Relaxed structures: KScSn2O6

Hydrostatic pressure was applied to KScSn2O6. The atoms and the lattice relaxed at each pressure.

KScSn2O6 (P4/mmm), unstable to distortion according to a learned potential, relaxed in PBEsol (GPAW):
{"group": "P4/mmm", "cell": {"a": 3.976, "c": 8.03}, "sites": [["K", "1b", 0, 0, 0.5], ["O", "1c", 0.5, 0.5, 0], ["O", "1d", 0.5, 0.5, 0.5], ["O", "4i", 0, 0.5, 0.2018], ["Sc", "1a", 0, 0, 0], ["Sn", "2h", 0.5, 0.5, 0.2485]]}

KScSn2O6 (P4/mmm), at 4 GPa, relaxed in PBEsol (GPAW):
{"group": "P4/mmm", "cell": {"a": 3.944, "c": 7.974}, "sites": [["K", "1b", 0, 0, 0.5], ["O", "1c", 0.5, 0.5, 0], ["O", "1d", 0.5, 0.5, 0.5], ["O", "4i", 0, 0.5, 0.2021], ["Sc", "1a", 0, 0, 0], ["Sn", "2h", 0.5, 0.5, 0.2491]]}

KScSn2O6 (P4/mmm), at 8 GPa, relaxed in PBEsol (GPAW):
{"group": "P4/mmm", "cell": {"a": 3.915, "c": 7.924}, "sites": [["K", "1b", 0, 0, 0.5], ["O", "1c", 0.5, 0.5, 0], ["O", "1d", 0.5, 0.5, 0.5], ["O", "4i", 0, 0.5, 0.2023], ["Sc", "1a", 0, 0, 0], ["Sn", "2h", 0.5, 0.5, 0.2497]]}

KScSn2O6 (P4/mmm), at 12 GPa, relaxed in PBEsol (GPAW):
{"group": "P4/mmm", "cell": {"a": 3.888, "c": 7.879}, "sites": [["K", "1b", 0, 0, 0.5], ["O", "1c", 0.5, 0.5, 0], ["O", "1d", 0.5, 0.5, 0.5], ["O", "4i", 0, 0.5, 0.2024], ["Sc", "1a", 0, 0, 0], ["Sn", "2h", 0.5, 0.5, 0.2501]]}
